Relaxed structures from a DFT study of La on Ge's site in GeSi (F-43m); ordered model, La relaxed off the site, like an interstitial beside a vacancy

They can include metastable forms, forms that only their symmetry keeps from distorting, and reference structures, such as a clean host or a free molecule. Many lattices were held, and may come from another functional.

A supercell with the defect (31 Ge, 1 La and 32 Si atoms, charge -1), relaxed in r2SCAN:
64
Lattice="0 11.1066 0 -11.1066 0 0 0 0 11.1066" pbc="T T T"
Ge -8.329 2.823 0.042
Ge -5.474 5.463 0
Ge -8.154 8.143 0.006
Ge -2.833 8.32 0.043
Si -4.169 1.398 1.387
Si -9.806 1.54 1.399
Si -6.93 4.192 1.392
Si -1.409 4.158 1.387
Si -9.745 6.942 1.388
Si -4.202 6.919 1.392
Si -6.953 9.733 1.388
Si -1.555 9.797 1.404
Ge -8.383 0.07 2.737
Ge -0.082 8.373 2.738
Ge -2.857 0.02 2.846
Ge -5.566 2.783 2.773
Ge -0.03 2.843 2.843
Ge -8.342 5.56 2.785
Ge -2.793 5.554 2.773
Ge -5.571 8.331 2.785
Si -9.744 9.733 4.116
Si -6.932 1.365 4.154
Si -1.413 1.402 4.188
Si -9.723 4.186 4.199
Si -4.17 4.159 4.171
Si -1.377 6.921 4.154
Si -6.962 6.951 4.168
Si -4.199 9.712 4.201
Ge -8.328 2.754 5.538
Ge -2.765 8.318 5.539
Ge -8.362 8.351 5.523
Ge -0.008 11.104 5.548
Ge -2.794 2.783 5.587
Ge -11.098 5.565 5.574
Ge -5.563 5.552 5.553
Ge -5.578 11.086 5.576
Si -9.75 1.411 6.94
Si -6.941 4.136 6.934
Si -4.147 6.93 6.934
Si -1.421 9.739 6.94
Si -4.178 1.367 6.953
Si -1.377 4.168 6.953
Si -9.721 6.974 6.964
Si -6.987 9.71 6.966
Ge -8.344 0.064 8.34
Ge -5.548 2.765 8.342
Ge -8.338 5.521 8.308
Ge -2.776 5.539 8.342
Ge -5.531 8.327 8.308
Ge -0.073 8.332 8.337
Ge -2.75 0.045 8.364
Ge -0.055 2.74 8.364
Si -8.837 8.827 8.829
Si -9.724 4.143 9.699
Si -4.086 4.076 9.738
Si -6.825 6.814 9.666
Si -4.153 9.714 9.699
Si -1.204 1.194 9.835
Si -6.952 1.413 9.76
Si -1.423 6.942 9.76
La -10.317 10.299 11.005
Ge -2.674 2.663 11.082
Ge -0.003 5.535 11.099
Ge -5.545 11.099 11.099

A supercell with the defect (107 Ge, 1 La and 108 Si atoms, charge -1), relaxed in r2SCAN:
216
Lattice="0 16.6599 0 -16.6599 0 0 0 0 16.6599" pbc="T T T"
Ge -5.547 0 -0.001
Ge -13.884 2.823 0.045
Ge -0.001 5.55 0.001
Ge -11.091 5.573 0
Ge -13.881 8.328 0.001
Ge -5.573 11.09 -0.001
Ge -13.733 13.74 0.013
Ge -8.326 13.881 0.002
Ge -2.826 13.876 0.038
Si -9.719 1.39 1.387
Si -4.169 1.404 1.388
Si -12.473 4.199 1.391
Si -6.945 4.169 1.388
Si -1.409 4.174 1.39
Si -15.274 6.941 1.389
Si -4.172 6.947 1.389
Si -9.712 6.952 1.388
Si -12.492 9.719 1.384
Si -6.953 9.712 1.389
Si -1.391 9.72 1.386
Si -15.298 12.505 1.391
Si -9.719 12.492 1.386
Si -4.201 12.472 1.388
Si -12.501 15.297 1.397
Si -6.94 15.274 1.388
Si -1.509 15.356 1.374
Si -15.351 1.566 1.462
Ge -0.073 13.934 2.74
Ge -8.33 0.002 2.775
Ge -2.835 0.018 2.82
Ge -13.928 0.069 2.757
Ge -11.106 2.784 2.772
Ge -5.56 2.784 2.774
Ge -13.884 5.562 2.784
Ge -8.332 5.557 2.776
Ge -2.788 5.564 2.777
Ge -11.109 8.333 2.778
Ge -5.558 8.335 2.776
Ge -0.002 8.332 2.775
Ge -13.887 11.116 2.771
Ge -8.332 11.111 2.779
Ge -2.784 11.109 2.77
Ge -11.112 13.887 2.778
Ge -5.559 13.885 2.781
Ge -0.038 2.878 2.867
Si -15.294 15.286 4.134
Si -12.492 1.39 4.159
Si -6.944 1.39 4.167
Si -1.411 1.403 4.179
Si -15.275 4.216 4.216
Si -9.717 4.165 4.166
Si -4.172 4.17 4.167
Si -12.495 6.945 4.169
Si -6.944 6.943 4.166
Si -1.392 6.946 4.168
Si -15.274 9.721 4.163
Si -9.722 9.722 4.165
Si -4.166 9.718 4.165
Si -12.505 12.502 4.165
Si -6.943 12.495 4.167
Si -1.389 12.497 4.151
Si -9.718 15.274 4.165
Si -4.193 15.278 4.19
Ge -0.008 0.009 5.546
Ge -11.111 11.111 5.55
Ge -0.006 11.11 5.547
Ge -13.902 13.9 5.535
Ge -2.778 13.887 5.544
Ge -11.107 0.005 5.551
Ge -5.573 0.002 5.572
Ge -13.884 2.78 5.551
Ge -8.331 2.778 5.555
Ge -2.79 2.786 5.569
Ge -11.107 5.553 5.553
Ge -5.557 5.556 5.556
Ge -0.005 5.588 5.587
Ge -13.883 8.335 5.552
Ge -8.332 8.332 5.552
Ge -2.779 8.333 5.555
Ge -5.553 11.108 5.551
Ge -8.33 13.884 5.553
Si -15.276 1.392 6.938
Si -9.721 1.39 6.943
Si -12.494 4.162 6.941
Si -6.944 4.165 6.946
Si -9.72 6.942 6.942
Si -4.166 6.942 6.945
Si -12.497 9.721 6.94
Si -6.942 9.718 6.941
Si -1.389 9.721 6.942
Si -15.279 12.502 6.932
Si -9.721 12.497 6.937
Si -4.162 12.494 6.936
Si -12.504 15.275 6.932
Si -6.951 15.272 6.949
Si -1.394 15.275 6.935
Si -4.177 1.391 6.953
Si -1.395 4.174 6.952
Si -15.272 6.961 6.959
Ge -13.885 0.007 8.325
Ge -8.331 0.002 8.328
Ge -2.778 0.002 8.33
Ge -11.108 2.777 8.333
Ge -5.56 2.779 8.341
Ge -0.003 2.778 8.331
Ge -13.883 5.552 8.325
Ge -8.332 5.553 8.332
Ge -2.781 5.558 8.341
Ge -11.108 8.331 8.328
Ge -5.554 8.331 8.331
Ge -0.003 8.338 8.334
Ge -13.89 11.108 8.319
Ge -8.331 11.108 8.326
Ge -2.778 11.109 8.329
Ge -11.108 13.888 8.318
Ge -5.549 13.885 8.323
Ge -0.01 13.885 8.324
Si -12.491 1.384 9.721
Si -6.949 1.385 9.724
Si -1.39 1.388 9.723
Si -15.272 4.165 9.717
Si -9.717 4.161 9.723
Si -4.165 4.162 9.727
Si -12.493 6.934 9.714
Si -6.941 6.939 9.719
Si -1.386 6.945 9.723
Si -15.275 9.716 9.711
Si -9.719 9.718 9.716
Si -4.162 9.716 9.719
Si -12.497 12.493 9.699
Si -6.934 12.492 9.71
Si -1.389 12.49 9.719
Si -15.275 15.27 9.703
Si -9.713 15.273 9.702
Si -4.166 15.27 9.717
Ge -5.552 0.001 11.105
Ge -13.886 2.773 11.106
Ge -8.331 2.775 11.117
Ge -2.776 2.775 11.117
Ge -11.107 5.548 11.108
Ge -5.553 5.552 11.11
Ge -0.003 5.551 11.107
Ge -13.885 8.321 11.091
Ge -8.33 8.329 11.105
Ge -2.776 8.329 11.113
Ge -16.651 11.102 11.095
Ge -11.11 11.108 11.098
Ge -5.549 11.105 11.105
Ge -13.887 13.879 11.079
Ge -8.322 13.884 11.087
Ge -2.776 13.885 11.106
Ge -11.096 16.644 11.092
Ge 0.002 16.654 11.106
Si -15.304 1.414 12.498
Si -9.729 1.383 12.493
Si -4.165 1.378 12.502
Si -12.505 4.165 12.498
Si -6.936 4.16 12.502
Si -1.379 4.16 12.502
Si -15.273 6.941 12.491
Si -9.715 6.934 12.493
Si -4.162 6.934 12.499
Si -12.491 9.696 12.479
Si -6.935 9.711 12.492
Si -1.388 9.725 12.49
Si -15.27 12.503 12.498
Si -9.698 12.487 12.476
Si -4.168 12.499 12.496
Si -12.495 15.255 12.487
Si -6.945 15.27 12.488
Si -1.42 15.299 12.498
Ge -13.863 0.049 13.847
Ge -8.328 0.005 13.877
Ge -2.757 0.044 13.917
Ge -0.054 2.749 13.922
Ge -11.118 2.775 13.887
Ge -5.542 2.776 13.887
Ge -8.326 5.547 13.882
Ge -2.775 5.542 13.885
Ge -13.894 5.552 13.888
Ge -11.1 8.321 13.878
Ge -5.55 8.321 13.881
Ge -0.006 8.329 13.877
Ge -13.879 11.076 13.862
Ge -8.323 11.097 13.877
Ge -2.78 11.11 13.884
Ge -11.072 13.877 13.864
Ge -5.557 13.888 13.883
Ge -0.063 13.876 13.872
Si -14.385 14.374 14.371
Si -12.404 12.403 15.225
Si -12.511 1.407 15.307
Si -6.937 1.387 15.271
Si -4.126 4.126 15.288
Si -15.283 4.154 15.266
Si -9.721 4.164 15.272
Si -12.495 6.94 15.269
Si -6.918 6.913 15.272
Si -1.389 6.937 15.271
Si -15.268 9.706 15.264
Si -9.676 9.674 15.265
Si -4.169 9.715 15.271
Si -6.944 12.491 15.268
Si -1.42 12.499 15.303
Si -9.704 15.265 15.265
Si -4.161 15.273 15.262
Si -1.261 1.242 15.389
La -15.837 15.982 16.477
Ge -2.713 2.714 16.643
Ge 0.001 11.103 16.648
Ge -8.328 2.776 16.657
Ge -5.526 5.527 16.656
Ge -8.299 8.299 16.658
Ge -2.777 8.329 16.657
Ge -11.044 11.048 16.657
Ge -11.1 16.657 16.651

A supercell with the defect (31 Ge, 1 La and 32 Si atoms, charge -1), relaxed in HSE06 with r2SCAN's correction to the forces for the k-mesh:
64
Lattice="0 11.0927 0 -11.0927 0 0 0 0 11.0927" pbc="T T T"
Ge -8.318 2.83 0.036
Ge -8.14 8.14 0.009
Ge -2.828 8.32 0.037
Si -4.164 1.406 1.381
Si -9.803 1.547 1.387
Si -6.922 4.199 1.384
Si -1.408 4.162 1.381
Si -9.735 6.942 1.385
Si -4.199 6.921 1.386
Si -6.944 9.732 1.387
Si -1.548 9.801 1.388
Ge -8.376 0.085 2.728
Ge -0.082 8.376 2.727
Ge -2.849 0.031 2.833
Ge -5.557 2.793 2.761
Ge -0.03 2.85 2.834
Ge -8.331 5.565 2.777
Ge -2.79 5.558 2.762
Ge -5.564 8.33 2.778
Si -6.924 1.377 4.14
Si -1.377 6.923 4.142
Si -9.732 9.731 4.107
Si -1.411 1.409 4.179
Si -9.708 4.187 4.189
Si -4.166 4.165 4.161
Si -6.956 6.953 4.163
Si -4.188 9.707 4.189
Ge -0.007 0.008 5.537
Ge -8.316 2.76 5.528
Ge -5.556 5.556 5.541
Ge -2.76 8.317 5.529
Ge -8.351 8.355 5.518
Ge -2.789 2.792 5.573
Ge -11.085 5.566 5.556
Ge -5.56 11.09 5.553
Si -9.737 1.415 6.93
Si -4.171 1.376 6.941
Si -6.934 4.142 6.923
Si -1.377 4.172 6.939
Si -4.145 6.932 6.923
Si -9.716 6.97 6.944
Si -6.966 9.721 6.938
Si -1.419 9.736 6.93
Ge -8.329 0.064 8.32
Ge -0.054 2.747 8.348
Ge -5.542 2.771 8.327
Ge -8.329 5.53 8.292
Ge -2.772 5.542 8.326
Ge -5.529 8.333 8.291
Ge -0.07 8.329 8.322
Ge -2.744 0.057 8.351
Si -8.819 8.811 8.82
Si -6.816 6.816 9.649
Si -6.945 1.417 9.744
Si -9.712 4.147 9.683
Si -4.078 4.076 9.721
Si -1.422 6.941 9.744
Si -4.148 9.711 9.683
Si -1.193 1.196 9.821
La -10.294 10.293 10.982
Ge -5.538 0.002 11.08
Ge -2.664 2.665 11.062
Ge -5.463 5.466 11.085
Ge -0.002 5.538 11.079

A supercell with the defect (31 Ge, 1 La and 32 Si atoms, charge -1), relaxed in PBEsol with r2SCAN's correction to the forces for the k-mesh:
64
Lattice="0 11.1205 0 -11.1205 0 0 0 0 11.1205" pbc="T T T"
Ge -5.44 5.449 0
Ge -8.094 8.111 0
Ge -2.792 8.398 0.049
Ge -8.359 2.823 0.055
Si -9.93 1.485 1.294
Si -4.188 1.434 1.385
Si -6.959 4.221 1.394
Si -1.413 4.175 1.383
Si -9.765 6.985 1.38
Si -4.19 6.963 1.376
Si -6.964 9.76 1.377
Si -1.548 9.982 1.385
Ge -8.439 0.085 2.684
Ge -0.101 8.451 2.707
Ge -5.587 2.815 2.774
Ge -0.027 2.842 2.819
Ge -8.364 5.601 2.786
Ge -2.804 5.579 2.761
Ge -5.577 8.36 2.778
Ge -2.907 0.072 2.888
Si -6.959 1.361 4.123
Si -1.376 6.952 4.123
Si -9.757 9.76 4.11
Si -1.419 1.433 4.203
Si -9.728 4.183 4.187
Si -4.178 4.183 4.173
Si -6.971 6.982 4.171
Si -4.219 9.723 4.225
Ge -0.005 0.015 5.547
Ge -8.333 2.752 5.536
Ge -2.751 8.34 5.54
Ge -8.377 8.381 5.529
Ge -2.803 2.814 5.603
Ge -5.571 5.578 5.554
Ge 0 5.569 5.552
Ge -5.62 11.099 5.591
Si -6.946 4.148 6.931
Si -9.747 6.981 6.947
Si -4.151 6.959 6.936
Si -1.417 9.768 6.948
Si -9.773 1.43 6.956
Si -4.192 1.376 6.952
Si -1.386 4.192 6.978
Si -7.041 9.741 7.015
Ge -5.552 2.781 8.349
Ge -8.356 5.533 8.303
Ge -5.532 8.363 8.317
Ge -0.041 8.372 8.347
Ge -8.424 0.086 8.424
Ge -2.734 0.076 8.377
Ge -0.079 2.736 8.396
Ge -2.781 5.579 8.361
Si -8.764 8.798 8.807
Si -9.738 4.148 9.707
Si -4.051 4.057 9.746
Si -6.784 6.781 9.651
Si -4.143 9.748 9.703
Si -6.963 1.436 9.778
Si -1.409 6.983 9.774
Si -1.125 1.109 9.903
La -10.3 10.142 11.017
Ge -5.545 0.009 11.104
Ge -2.627 2.633 11.088
Ge -11.118 5.555 11.106
